Relaxed structures from a DFT study of Ge (Fd-3m) with Ga on 0.463% of the Ge sites (2.0×10²⁰ cm⁻³); periodic array of neutral dopants, at the undoped r2SCAN lattice

They can include metastable forms, forms that only their symmetry keeps from distorting, and reference structures, such as a clean host or a free molecule. Many lattices were held, and may come from another functional.

A doped cell (1 Ga and 215 Ge atoms), relaxed in r2SCAN on the undoped crystal's lattice:
216
Lattice="17.0294 0 0 0 17.0294 0 0 0 17.0294" pbc="T T T"
Ge 0.705 0.689 0.705
Ge 6.386 0.71 0.709
Ge 12.067 0.73 0.705
Ge 3.543 3.544 0.705
Ge 9.227 3.548 0.71
Ge 14.88 3.543 0.705
Ge 0.705 6.381 0.705
Ge 6.386 6.385 0.709
Ge 12.062 6.384 0.71
Ge 3.547 9.224 0.709
Ge 9.225 9.225 0.709
Ge 14.901 9.224 0.709
Ge 0.71 12.065 0.71
Ge 6.386 12.063 0.709
Ge 12.067 12.068 0.705
Ge 3.545 14.9 0.71
Ge 9.229 14.905 0.705
Ge 14.921 14.905 0.705
Ge 4.965 2.129 2.128
Ge 10.64 2.124 2.132
Ge 16.318 2.127 2.115
Ge 2.127 4.965 2.127
Ge 7.805 4.966 2.128
Ge 13.486 4.97 2.132
Ge 4.966 7.805 2.128
Ge 10.644 7.805 2.128
Ge 16.32 7.804 2.128
Ge 2.128 10.643 2.128
Ge 7.806 10.644 2.128
Ge 13.481 10.645 2.128
Ge 4.967 13.482 2.128
Ge 10.645 13.483 2.127
Ge 16.315 13.478 2.132
Ge 2.132 16.325 2.132
Ge 7.807 16.32 2.128
Ge 13.483 16.321 2.115
Ge 14.901 0.71 3.541
Ge 0.705 3.544 3.543
Ge 6.386 3.547 3.547
Ge 12.062 3.548 3.545
Ge 3.547 6.385 3.547
Ge 9.225 6.385 3.547
Ge 0.709 9.224 3.547
Ge 6.386 9.224 3.547
Ge 12.063 9.225 3.547
Ge 3.547 12.063 3.547
Ge 9.225 12.063 3.547
Ge 0.71 14.9 3.545
Ge 6.386 14.901 3.547
Ge 12.067 14.905 3.543
Ge 3.551 0.708 3.551
Ge 9.221 0.711 3.551
Ge 14.9 6.389 3.551
Ge 14.902 12.059 3.551
Ge 2.128 2.129 4.965
Ge 7.803 2.129 4.969
Ge 13.482 2.128 4.964
Ge 4.966 4.966 4.966
Ge 10.644 4.966 4.967
Ge 16.32 4.966 4.965
Ge 2.128 7.805 4.966
Ge 7.805 7.805 4.967
Ge 13.482 7.807 4.969
Ge 4.967 10.644 4.967
Ge 10.644 10.644 4.966
Ge 16.32 10.642 4.969
Ge 2.128 13.482 4.967
Ge 7.806 13.482 4.966
Ge 13.481 13.483 4.965
Ge 4.969 16.32 4.969
Ge 10.645 16.32 4.965
Ge 16.319 16.321 4.964
Ge 0.709 0.71 6.386
Ge 6.386 0.71 6.386
Ge 12.063 0.71 6.386
Ge 3.547 3.547 6.386
Ge 9.225 3.547 6.386
Ge 14.901 3.547 6.386
Ge 0.709 6.385 6.386
Ge 6.386 6.386 6.386
Ge 12.063 6.385 6.386
Ge 3.547 9.224 6.386
Ge 9.225 9.224 6.386
Ge 14.901 9.224 6.386
Ge 0.709 12.063 6.386
Ge 6.386 12.063 6.386
Ge 12.063 12.063 6.386
Ge 3.547 14.901 6.386
Ge 9.225 14.901 6.386
Ge 14.901 14.902 6.386
Ge 4.969 2.129 7.803
Ge 10.645 2.129 7.807
Ge 16.319 2.128 7.808
Ge 2.128 4.966 7.805
Ge 7.806 4.966 7.806
Ge 13.481 4.966 7.807
Ge 4.967 7.805 7.805
Ge 10.644 7.805 7.806
Ge 16.32 7.807 7.803
Ge 2.128 10.644 7.806
Ge 7.805 10.644 7.805
Ge 13.482 10.642 7.803
Ge 4.966 13.482 7.806
Ge 10.644 13.482 7.805
Ge 16.32 13.483 7.807
Ge 2.128 16.32 7.807
Ge 7.803 16.32 7.803
Ge 13.482 16.321 7.808
Ge 3.551 0.711 9.221
Ge 9.221 0.708 9.221
Ge 14.901 0.71 9.232
Ge 0.71 3.548 9.227
Ge 6.386 3.547 9.225
Ge 12.067 3.544 9.229
Ge 3.547 6.385 9.225
Ge 9.225 6.385 9.225
Ge 14.902 6.389 9.221
Ge 0.709 9.225 9.225
Ge 6.386 9.224 9.225
Ge 12.063 9.224 9.225
Ge 3.547 12.063 9.225
Ge 9.225 12.063 9.225
Ge 14.9 12.059 9.221
Ge 0.705 14.905 9.229
Ge 6.386 14.901 9.225
Ge 12.062 14.9 9.227
Ge 2.132 2.124 10.64
Ge 7.807 2.129 10.645
Ge 4.967 4.966 10.644
Ge 10.645 4.965 10.645
Ge 16.315 4.97 10.64
Ge 2.128 7.805 10.644
Ge 7.806 7.805 10.644
Ge 13.481 7.804 10.645
Ge 4.966 10.644 10.644
Ge 10.644 10.643 10.644
Ge 16.32 10.645 10.645
Ge 2.127 13.483 10.645
Ge 7.805 13.482 10.644
Ge 13.486 13.478 10.64
Ge 4.965 16.32 10.645
Ge 10.64 16.325 10.64
Ge 13.483 2.127 10.657
Ge 16.318 16.321 10.657
Ge 0.705 0.73 12.067
Ge 6.386 0.71 12.063
Ge 12.067 0.689 12.067
Ge 3.545 3.548 12.062
Ge 9.229 3.544 12.067
Ge 14.921 3.543 12.067
Ge 0.71 6.384 12.062
Ge 6.386 6.385 12.063
Ge 12.067 6.381 12.067
Ge 3.547 9.225 12.063
Ge 9.225 9.224 12.063
Ge 14.901 9.224 12.063
Ge 0.705 12.068 12.067
Ge 6.386 12.063 12.063
Ge 12.062 12.065 12.062
Ge 3.543 14.905 12.067
Ge 9.227 14.9 12.062
Ge 14.88 14.905 12.067
Ge 4.964 2.128 13.482
Ge 10.657 2.127 13.483
Ge 16.303 2.112 13.498
Ge 2.132 4.97 13.486
Ge 7.807 4.966 13.481
Ge 13.483 4.954 13.483
Ge 4.969 7.807 13.482
Ge 10.645 7.804 13.481
Ge 16.319 7.802 13.482
Ge 2.128 10.645 13.481
Ge 7.803 10.642 13.482
Ge 13.482 10.646 13.482
Ge 4.965 13.483 13.481
Ge 10.64 13.478 13.486
Ge 16.318 13.495 13.483
Ge 2.115 16.321 13.483
Ge 7.808 16.321 13.482
Ge 13.498 16.336 13.498
Ge 3.541 0.71 14.901
Ge 9.232 0.71 14.901
Ga 14.901 0.71 14.901
Ge 0.705 3.543 14.88
Ge 6.386 3.547 14.901
Ge 12.067 3.543 14.921
Ge 3.551 6.389 14.9
Ge 9.221 6.389 14.902
Ge 14.901 6.379 14.901
Ge 0.709 9.224 14.901
Ge 6.386 9.224 14.901
Ge 12.063 9.224 14.901
Ge 3.551 12.059 14.902
Ge 9.221 12.059 14.9
Ge 14.901 12.07 14.901
Ge 0.705 14.905 14.921
Ge 6.386 14.902 14.901
Ge 12.067 14.905 14.88
Ge 2.115 2.127 16.318
Ge 7.808 2.128 16.319
Ge 13.498 2.112 16.303
Ge 4.965 4.966 16.32
Ge 10.64 4.97 16.315
Ge 16.318 4.954 16.318
Ge 2.128 7.804 16.32
Ge 7.803 7.807 16.32
Ge 13.482 7.802 16.319
Ge 4.969 10.642 16.32
Ge 10.645 10.645 16.32
Ge 16.319 10.646 16.319
Ge 2.132 13.478 16.315
Ge 7.807 13.483 16.32
Ge 13.483 13.495 16.318
Ge 4.964 16.321 16.319
Ge 10.657 16.321 16.318
Ge 16.303 16.336 16.303
